Monoclinic Pb3Zn3SeTe5 from first principles

Pb3Zn3SeTe5 was derived from Pb3Cd3SeTe5 (Cm; itself made from PbTe by substitution) by replacing Cd by Zn.

Method
The geometry is from PBEsol (VASP, 450 eV cutoff) under symmetry constraints. Single-point runs followed with the hybrid HSE06 (VASP) and r2SCAN (GPAW). Values from the machine-learned potential MACE-MPA-0 follow a separate relaxation.

Computing times, on virtual CPUs of a shared Intel Xeon server
Method | k-points | One run
PBEsol (VASP) | 6×3×6 | not given
r2SCAN (GPAW) | 6×3×6 | 42 min on 8 CPUs
HSE06 (VASP) | 4×2×4 | not given
MACE-MPA-0 | n/a | under 1 s on 1 CPU
One run is the wall time to compute the 12-atom cell from scratch, at fixed geometry with those k-points, plus any analysis of its bands, orbitals and charges, which differs between methods.

An atom moved by 1.5 Å as the cell relaxed, so its bonds may not be those that it was built with. Spin-orbit coupling is left out of the properties listed below, though the crystal holds Pb and Te.

Properties
Property | Method and value
Band gap (eV) | PBEsol gives 0.24, HSE06 gives 0.73, r2SCAN gives 0.48
Formation energy (eV/atom) | PBEsol gives −0.291, MACE-MPA-0 gives −0.378
Volume per atom (Å³) | PBEsol gives 30.84, MACE-MPA-0 gives 35.83
Bulk modulus (GPa) | MACE-MPA-0 gives 11

Stability
At 0 K, MACE-MPA-0 finds no imaginary vibration in a supercell of 48 atoms.

Structure
The crystal is monoclinic, Cm (No. 8), with a = 18.455 Å, b = 4.331 Å, c = 9.583 Å, β = 104.8°. Its sites are Se 2a (0.3308, 0, 0.251); Zn 2a (0.8227, 0, 0.378), 2a (0.8288, 0, 0.832), 2a (0.2373, 0, 0.033); Te 2a (0.9649, 0, 0.009), 2a (0.9755, 0, 0.517), 2a (0.3295, 0, 0.672), 2a (0.6738, 0, 0.354), 2a (0.6923, 0, 0.889); Pb 2a (0.1571, 0, 0.562), 2a (0.4989, 0, 0.759), 2a (0.4885, 0, 0.243).